Relaxed structures: LaCo5

In LaCo5, every Co atom was replaced by Cu, Rh or Ir. Each began in the structure of LaCo5, and the atoms and the lattice relaxed within its symmetry.

LaCo5 (P6/mmm), spin-polarized, unstable to distortion according to a learned potential, relaxed in vdW-DF2 (SIESTA):
{"group": "P6/mmm", "cell": {"a": 5.237, "c": 3.979}, "sites": [["Co", "2c", "1/3", "2/3", 0], ["Co", "3g", 0, 0.5, 0.5], ["La", "1a", 0, 0, 0]]}

LaCu5 (P6/mmm), relaxed in vdW-DF2 (SIESTA):
{"group": "P6/mmm", "cell": {"a": 5.347, "c": 4.213}, "sites": [["Cu", "2c", "1/3", "2/3", 0], ["Cu", "3g", 0, 0.5, 0.5], ["La", "1a", 0, 0, 0]]}

LaRh5 (P6/mmm), unstable to distortion according to a learned potential, relaxed in vdW-DF2 (SIESTA):
{"group": "P6/mmm", "cell": {"a": 5.482, "c": 4.47}, "sites": [["La", "1a", 0, 0, 0], ["Rh", "2c", "1/3", "2/3", 0], ["Rh", "3g", 0, 0.5, 0.5]]}

LaIr5 (P6/mmm), unstable to distortion according to a learned potential, relaxed in PBEsol (VASP):
{"group": "P6/mmm", "cell": {"a": 5.317, "c": 4.292}, "sites": [["Ir", "2c", "1/3", "2/3", 0], ["Ir", "3g", 0, 0.5, 0.5], ["La", "1a", 0, 0, 0]]}

LaIr5 (P6/mmm), unstable to distortion according to a learned potential, relaxed in vdW-DF2 (SIESTA):
{"group": "P6/mmm", "cell": {"a": 5.526, "c": 4.441}, "sites": [["Ir", "2c", "1/3", "2/3", 0], ["Ir", "3g", 0, 0.5, 0.5], ["La", "1a", 0, 0, 0]]}

LaRh5 (P6/mmm), held on the lattice of LaCo5, relaxed in PBEsol (VASP):
{"group": "P6/mmm", "cell": {"a": 4.928, "c": 3.925}, "sites": [["La", "1a", 0, 0, 0], ["Rh", "2c", "1/3", "2/3", 0], ["Rh", "3g", 0, 0.5, 0.5]]}

LaRh5 (P6/mmm), held on the lattice of LaCo5, relaxed in vdW-DF2 (SIESTA):
{"group": "P6/mmm", "cell": {"a": 5.237, "c": 3.979}, "sites": [["La", "1a", 0, 0, 0], ["Rh", "2c", "1/3", "2/3", 0], ["Rh", "3g", 0, 0.5, 0.5]]}
